Ca2ReCrO6 (Fm-3m)

The starting structure is that of Sr2FeOsO6 (I4/mmm), with Fe replaced by Cr, Os replaced by Re, and Sr replaced by Ca.

VASP relaxed the atoms and the lattice in PBE+U, with PBE PAW potentials (O, Ca_pv, Cr_pv, Re), a 520 eV cutoff, Gaussian smearing of 0.05 eV, U = 3.7 eV on Cr d and 6×6×6 k-points along the computed cell's own vectors. r2SCAN was run once at that geometry, with no U, from the same starting spins. Its potential for Cr has the 3p shell in the core. The spins are collinear and spin–orbit coupling is left out, so no moment has an orbital part. An atom's moment is the part within a sphere round it, so the atoms' moments needn't add up to the cell's. In a test, such moments on V to Ni lay typically 0.2 to 0.4 μB from measured ordered moments. In a test, a search of spin orders like the one below ended with antiparallel spins for three in four known antiferromagnets, and with parallel ones for seven in eight ferromagnets.

Computing times, on virtual CPUs of a shared Intel Xeon server
Method | k-points | Work | Runs | Total CPU time
PBE+U (VASP) | 6×6×6 | 1 cell of 10 atoms, relaxed | 6 | 68 min
r2SCAN (VASP) | 6×6×6 | 1 cell of 10 atoms, fixed geometry | 1 | 23 min
A total includes any relaxation, mostly from another method's geometry, and further runs for band edges, spin states, other properties or references, whose cells and meshes can differ.

A machine-learned potential finds that the relaxed structure, once disturbed, distorts and gains about 98 meV per atom or more. In a metal, r2SCAN tends to overstate moments. The PBE+U formation energy is against the pure elements, each relaxed by the same method but with no U on Cr. It includes the fitted corrections of Wang et al. (2021) that the Materials Project uses: −0.687 eV for each O and −1.999 eV for each Cr. In a test on known compounds, such values lay typically 0.05 eV per atom from measured enthalpies, and over 0.18 in one case of ten. It doesn't show whether the crystal is stable against other compounds.

Property | Method and value
Net spin moment of the 10-atom cell | PBE+U gives 1.00 μB, r2SCAN gives 1.00 μB
Formation energy | PBE+U gives −2.602 eV/atom
Volume | PBE+U gives 11.93 Å³ per atom

In PBE+U the state given has antiparallel spins that don't cancel, and no gap or one of under 0.1 eV. Its spins started with sizes of 4 μB on Cr and 1 μB on Re. The crystal was first relaxed from a start with parallel spins, and two other patterns of signs were then tried at that geometry. The first state is the one given. The nearest other had antiparallel spins that cancel, and lay 193 meV per atom of Cr or Re above it. An order that wasn't tried may lie lower. The relaxation kept the symmetry of the atoms and their starting spins. Any distortions of under 0.02 Å were then averaged out. The crystal started in the space group I4/mmm and ended in Fm-3m.

The crystal is cubic (Fm-3m). Its 10-atom cell in POSCAR format:
Ca2ReCrO6
1.0
-2.7631 2.7631 3.9076
2.7631 -2.7631 3.9076
2.7631 2.7631 -3.9076
O Ca Cr Re
6 2 1 1
Direct
0.7497 0.7497 0
0.2503 0.7497 0
0.2503 0.2503 0.5006
0.2503 0.2503 0
0.7497 0.2503 0
0.7497 0.7497 0.4994
0.25 0.75 0.5
0.75 0.25 0.5
0 0 0
0.5 0.5 0

Spin moments in μB, in the same order of atoms:
PBE+U: −0.03 −0.03 −0.03 −0.03 −0.03 −0.03 −0.02 −0.02 2.71 −1.41
r2SCAN: −0.02 −0.02 −0.02 −0.02 −0.02 −0.02 −0.01 −0.01 2.59 −1.46